Relaxed structures: Ta5Si3

One point defect at a time was put into Ta5Si3: Si vacancy (10-fold site); Ta vacancy (11-fold site). The perfect cell has 32 atoms. Its lattice was held, and the atoms relaxed.

A neutral Si vacancy (10-fold site) in Ta5Si3 (Fmmm), 32-atom cell, relaxed in PBEsol (VASP):
{"group": "C222", "cell": {"a": 9.201, "b": 11.821, "c": 9.201}, "sites": [["Si", "2a", 0, 0, 0], ["Si", "2c", 0, 0.5, 0.5], ["Si", "2d", 0, 0, 0.5], ["Si", "4k", 0.25, 0.25, 0.1171], ["Si", "4k", 0.25, 0.25, 0.3769], ["Si", "8l", 0.12, 0.2497, 0.7517], ["Ta", "4g", 0, 0.2447, 0], ["Ta", "4h", 0, 0.2515, 0.5], ["Ta", "8l", 0.0849, 0.0994, 0.25], ["Ta", "8l", 0.085, 0.4019, 0.2467], ["Ta", "8l", 0.2465, 0.4026, 0.9138], ["Ta", "8l", 0.2499, 0.3997, 0.5838]]}

A neutral Ta vacancy (11-fold site) in Ta5Si3 (Fmmm), 32-atom cell, relaxed in PBEsol (VASP):
31
Lattice="3.2529 3.2529 -5.9107 3.2529 3.2529 5.9107 6.506 -6.506 0" pbc="T T T"
Ta 9.727 -3.259 -5.876
Ta 6.504 0.013 -5.891
Ta 8.723 -1.074 -4.133
Ta 4.37 1.084 -4.148
Si 6.519 0.011 -2.96
Si 3.247 3.194 -2.893
Ta 7.577 -2.15 -1.76
Ta 4.354 -1.101 -1.768
Ta 10.82 -1.062 -1.771
Ta 8.683 1.075 -1.768
Ta 5.455 2.203 -1.768
Si 7.45 -4.198 -0.192
Si 2.377 -0.775 -0.103
Si 4.028 0.876 -0.103
Ta 9.765 -3.221 0.035
Si 5.685 -2.432 0.019
Si 8.912 -0.838 0.029
Ta 6.493 0.002 0.02
Si 10.597 0.847 0.029
Si 7.352 2.407 0.006
Si 5.655 4.103 0.048
Ta 2.146 1.106 1.743
Ta 7.58 -2.217 1.778
Ta 10.819 -1.061 1.825
Ta 4.301 -1.048 1.752
Ta 8.682 1.077 1.781
Ta 5.421 2.136 1.763
Si 6.494 -0.013 2.951
Si 3.312 3.259 3.018
Ta 4.302 1.051 4.142
Ta 8.655 -1.071 4.151
